Relaxed structures: BaSrZn2O2S2

Biaxial strain was applied to BaSrZn2O2S2 in the (001) plane. Positive strain is tensile. Indices refer to the conventional cell of the ordered crystal (Amm2). The atoms and the rest of the lattice relaxed, so that the only stress is the imposed one.

BaSrZn2O2S2 (Amm2), -0.75% biaxial strain in the (001) plane, relaxed in PBEsol:
{"group": "Amm2", "cell": {"a": 5.907, "b": 3.823, "c": 12.64}, "sites": [["Ba", "2a", 0, 0, 0.1043], ["O", "4c", 0.2582, 0, 0.4965], ["S", "2a", 0, 0, 0.8024], ["S", "2b", 0.5, 0, 0.2036], ["Sr", "2b", 0.5, 0, 0.8959], ["Zn", "2a", 0, 0, 0.3976], ["Zn", "2b", 0.5, 0, 0.6033]]}

BaSrZn2O2S2 (Amm2), -1.5% biaxial strain in the (001) plane, relaxed in PBEsol:
{"group": "Amm2", "cell": {"a": 5.863, "b": 3.794, "c": 12.723}, "sites": [["Ba", "2a", 0, 0, 0.1043], ["O", "4c", 0.2583, 0, 0.4965], ["S", "2a", 0, 0, 0.802], ["S", "2b", 0.5, 0, 0.204], ["Sr", "2b", 0.5, 0, 0.8959], ["Zn", "2a", 0, 0, 0.3975], ["Zn", "2b", 0.5, 0, 0.6033]]}

BaSrZn2O2S2 (Amm2), -2.25% biaxial strain in the (001) plane, relaxed in PBEsol:
{"group": "Amm2", "cell": {"a": 5.818, "b": 3.765, "c": 12.809}, "sites": [["Ba", "2a", 0, 0, 0.1044], ["O", "4c", 0.2584, 0, 0.4965], ["S", "2a", 0, 0, 0.8017], ["S", "2b", 0.5, 0, 0.2042], ["Sr", "2b", 0.5, 0, 0.8959], ["Zn", "2a", 0, 0, 0.3975], ["Zn", "2b", 0.5, 0, 0.6033]]}

BaSrZn2O2S2 (Amm2), -2.25% biaxial strain in the (001) plane, other dimensions held, relaxed in PBEsol:
{"group": "Amm2", "cell": {"a": 5.818, "b": 3.765, "c": 12.56}, "sites": [["Ba", "2a", 0, 0, 0.1038], ["O", "4c", 0.2586, 0, 0.4964], ["S", "2a", 0, 0, 0.8001], ["S", "2b", 0.5, 0, 0.2062], ["Sr", "2b", 0.5, 0, 0.8961], ["Zn", "2a", 0, 0, 0.3962], ["Zn", "2b", 0.5, 0, 0.6049]]}
